Orthorhombic Mg2Zn2SeTe3 from first principles

Mg2Zn2SeTe3 was derived from Cd2Zn2SeTe3 (Pmm2; itself made from Cd4SeTe3 by substitution) by replacing Cd by Mg.

VASP relaxed the cell in PBE, with PBE PAW potentials (Mg, Zn, Se, Te), a 450 eV cutoff, Gaussian smearing of 0.02 eV. That geometry also served for the hybrid HSE06@PBE (GPAW). A copy was also relaxed with the machine-learned potential PET-OMAD-S+D3(BJ).

Computing times, on virtual CPUs of a shared server
Method | k-points | One run
PBE (VASP) | 6×3×4 | not given
HSE06@PBE (GPAW) | 4×2×3 | 4.7 min on 2 CPUs
PET-OMAD-S+D3(BJ) | n/a | 1 s on 1 CPU
One run is the wall time to compute the 8-atom cell from scratch, at fixed geometry with those k-points, plus any analysis of its bands, orbitals and charges, which differs between methods.

Spin-orbit coupling is left out of the properties listed below, though the crystal holds Te.

Band gap (eV): PBE gives 1.26, HSE06@PBE gives 2.01
Formation energy (eV/atom): PBE gives −0.721, PET-OMAD-S+D3(BJ) gives −0.595
Volume per atom (Å³): PBE gives 30.19, PET-OMAD-S+D3(BJ) gives 27.84
Bulk modulus (GPa): PBE gives 41, PET-OMAD-S+D3(BJ) gives 48
Harmonic-mean electron mass (m_e): PBE gives 0.130
Harmonic-mean hole mass (m_e): PBE gives 0.55
Shear modulus (GPa): PBE gives 17, PET-OMAD-S+D3(BJ) gives 16

In PBE the gap is nearly direct; the valence edge is mainly Te p; the conduction edge is mainly Zn s and Te s.

At 0 K, PBE finds no imaginary vibration at the zone centre.

The crystal is orthorhombic (Pmm2). Its primitive cell in fractional coordinates:
a, b, c = 4.385, 8.824, 6.241 Å; α, β, γ = 90°, 90°, 90°
Zn 0 0 0.9798
Zn 0 0.5 0.005
Se 0.5 0 0.7631
Mg 0.5 0.7658 0.5117
Mg 0.5 0.2342 0.5117
Te 0 0.7564 0.235
Te 0.5 0.5 0.7589
Te 0 0.2436 0.235

Mg has 1 Se at 2.59 and 3 Te at 2.79 to 2.81 Å.